Relaxed structures: Ti2NbAl9

In Ti2NbAl9, one Al atom in 18 (site 1 of 4) was replaced by Ga, Sn or Hg. All runs used one cell of 24 atoms, in which the atoms and the lattice relaxed.

Ti2NbAl9 (C2/m), relaxed in r2SCAN (VASP):
{"group": "C2/m", "cell": {"a": 13.795, "b": 5.407, "c": 5.069, "beta": 96.18}, "sites": [["Al", "2b", 0, 0.5, 0], ["Al", "4h", 0, 0.2513, 0.5], ["Al", "4i", 0.1674, 0, 0.3358], ["Al", "8j", 0.1671, 0.2502, 0.8328], ["Nb", "2a", 0, 0, 0], ["Ti", "4i", 0.1667, 0.5, 0.3325]]}

Ga substituting for Al (site 1 of 4) in Ti2NbAl9 (C2/m), 1 in 18, relaxed in r2SCAN (VASP):
24
Lattice="6.8997 -2.7001 -0.0143 -0.5491 5.4013 5.0442 -0.5498 -5.4009 5.0438" pbc="T T T"
Al 4.496 -1.346 0.845
Al 2.122 0 1.691
Al 6.623 -4.057 2.507
Al -0.275 1.358 2.522
Al 4.224 -2.7 3.34
Ti 4.231 0.02 3.357
Al 1.849 -4.05 4.197
Al 1.85 -1.352 4.196
Al 1.84 1.351 4.205
Al -0.546 -2.702 5.044
Nb -0.55 -0.002 5.043
Al 6.349 0.002 5.029
Al 3.958 -4.056 5.866
Al 3.957 -1.344 5.866
Al 3.948 1.348 5.888
Ti 1.583 -2.702 6.726
Al 1.577 0 6.734
Ti 1.568 2.702 6.717
Al -0.815 -1.359 7.561
Al -0.814 1.359 7.56
Ga 3.673 -2.7 8.373
Ti 3.683 -0.018 8.403
Al 1.291 -1.348 9.25
Nb 5.787 -2.698 10.067

Ga substituting for Al (site 1 of 4) in Ti2NbAl9 (C2/m), 1 in 18, relaxed in PBE (VASP) (doubtful: it relaxed to a cell whose proportions differ from the given one's by over 8%):
24
Lattice="6.9436 -2.716 -0.0186 -0.5556 5.4334 5.0784 -0.5564 -5.4328 5.0778" pbc="T T T"
Al 4.525 -1.354 0.848
Al 2.134 0.001 1.703
Al 6.664 -4.081 2.52
Al -0.278 1.366 2.539
Al 4.249 -2.716 3.358
Ti 4.256 0.018 3.377
Al 1.859 -4.074 4.224
Al 1.859 -1.36 4.223
Al 1.849 1.359 4.232
Al -0.553 -2.718 5.077
Nb -0.557 -0.002 5.078
Al 6.386 0.002 5.058
Al 3.979 -4.08 5.903
Al 3.978 -1.352 5.903
Al 3.969 1.356 5.925
Ti 1.587 -2.718 6.768
Al 1.583 -0.001 6.781
Ti 1.574 2.718 6.761
Al -0.825 -1.367 7.612
Al -0.824 1.367 7.611
Ga 3.691 -2.715 8.425
Ti 3.702 -0.015 8.457
Al 1.294 -1.356 9.311
Nb 5.82 -2.714 10.132

Sn substituting for Al (site 1 of 4) in Ti2NbAl9 (C2/m), 1 in 18, relaxed in r2SCAN (VASP):
24
Lattice="6.9458 -2.7161 -0.0057 -0.5453 5.4362 5.074 -0.5478 -5.4346 5.072" pbc="T T T"
Nb 0.021 0.006 0.02
Al 4.524 -1.341 0.897
Al 2.139 0.001 1.726
Al -0.269 -1.359 2.539
Al -0.274 1.363 2.539
Ti 4.267 -5.414 3.381
Al 4.258 -2.716 3.364
Ti 4.269 -0.017 3.386
Al 1.868 -4.069 4.221
Al 1.863 -1.367 4.219
Al 1.819 1.342 4.256
Al -0.542 -2.719 5.051
Nb 6.395 -2.72 5.07
Al -0.545 2.721 5.074
Al 3.999 -4.096 5.863
Al 3.998 -1.337 5.864
Al 3.978 1.345 5.968
Ti 1.56 -2.721 6.733
Al 1.594 0 6.777
Ti 1.59 2.723 6.757
Al -0.779 -1.388 7.584
Al -0.771 1.387 7.583
Sn 3.699 -2.715 8.425
Al 1.28 -1.335 9.33

Sn substituting for Al (site 1 of 4) in Ti2NbAl9 (C2/m), 1 in 18, relaxed in PBE (VASP) (doubtful: it relaxed to a cell whose proportions differ from the given one's by over 8%):
24
Lattice="6.9897 -2.7317 -0.0112 -0.5527 5.4677 5.109 -0.5553 -5.4659 5.1068" pbc="T T T"
Nb 0.023 0.005 0.022
Al 4.551 -1.348 0.901
Al 2.152 0.002 1.739
Al -0.273 -1.367 2.556
Al -0.277 1.371 2.556
Ti 4.291 -5.443 3.401
Al 4.282 -2.732 3.382
Ti 4.294 -0.02 3.406
Al 1.877 -4.092 4.248
Al 1.871 -1.376 4.247
Al 1.827 1.35 4.285
Al -0.55 -2.735 5.084
Nb 6.431 -2.735 5.099
Al -0.553 2.738 5.108
Al 4.02 -4.12 5.898
Al 4.019 -1.344 5.899
Al 3.998 1.353 6.007
Ti 1.563 -2.737 6.776
Al 1.599 -0.001 6.824
Ti 1.594 2.739 6.801
Al -0.789 -1.396 7.634
Al -0.781 1.396 7.635
Sn 3.716 -2.73 8.479
Al 1.28 -1.343 9.394

Hg substituting for Al (site 1 of 4) in Ti2NbAl9 (C2/m), 1 in 18, relaxed in r2SCAN (VASP):
24
Lattice="6.9477 -2.7209 0.0039 -0.5414 5.4381 5.0694 -0.5394 -5.4401 5.0717" pbc="T T T"
Nb 0.055 0.008 0.054
Al 4.547 -1.354 0.87
Ti 2.153 -2.716 1.686
Al 2.159 0.003 1.733
Al -0.264 -1.363 2.537
Al -0.269 1.363 2.544
Ti 4.262 -5.38 3.382
Al 4.267 -2.722 3.374
Ti 4.272 -0.062 3.394
Al 1.87 -4.079 4.228
Al 1.864 -1.367 4.229
Al 1.848 1.347 4.241
Al 6.385 -5.447 5.051
Nb 6.395 -2.728 5.086
Al -0.54 2.725 5.07
Al 3.993 -4.103 5.892
Al 3.994 -1.341 5.889
Al 4.005 1.351 5.938
Ti 1.536 -2.727 6.708
Al 1.602 -0.006 6.776
Al -0.788 -1.378 7.608
Al -0.787 1.374 7.602
Hg 3.716 -2.722 8.388
Al 1.315 -1.345 9.316

Hg substituting for Al (site 1 of 4) in Ti2NbAl9 (C2/m), 1 in 18, relaxed in PBE (VASP) (doubtful: it relaxed to a cell whose proportions differ from the given one's by over 8%):
24
Lattice="6.9917 -2.7375 0.0004 -0.5475 5.4711 5.1033 -0.5452 -5.473 5.1056" pbc="T T T"
Nb 0.059 0.008 0.057
Al 4.575 -1.362 0.874
Ti 2.166 -2.732 1.694
Al 2.173 0.004 1.747
Al -0.267 -1.371 2.554
Al -0.272 1.371 2.561
Ti 4.288 -5.408 3.402
Al 4.292 -2.738 3.392
Ti 4.297 -0.067 3.415
Al 1.88 -4.103 4.255
Al 1.873 -1.376 4.256
Al 1.858 1.355 4.269
Al 6.422 -5.481 5.079
Nb 6.432 -2.745 5.117
Al -0.546 2.743 5.103
Al 4.016 -4.128 5.928
Al 4.016 -1.349 5.926
Al 4.027 1.359 5.975
Ti 1.538 -2.744 6.748
Al 1.608 -0.008 6.822
Al -0.797 -1.387 7.658
Al -0.795 1.383 7.652
Hg 3.736 -2.738 8.444
Al 1.319 -1.353 9.377
